Relaxed structures: Na2Hf2O5

In Na2Hf2O5, every Na atom was replaced by Li, Rb or Ag. Each began in the structure of Na2Hf2O5, and the atoms and the lattice relaxed within its symmetry.

Ag2Hf2O5 (P4/mmm), held on the lattice of Na2Hf2O5, relaxed in PBE (Quantum ESPRESSO):
{"group": "P4/mmm", "cell": {"a": 3.992, "c": 8.115}, "sites": [["Ag", "1a", 0, 0, 0], ["Ag", "1b", 0, 0, 0.5], ["Hf", "2h", 0.5, 0.5, 0.2564], ["O", "1d", 0.5, 0.5, 0.5], ["O", "4i", 0, 0.5, 0.2073]]}
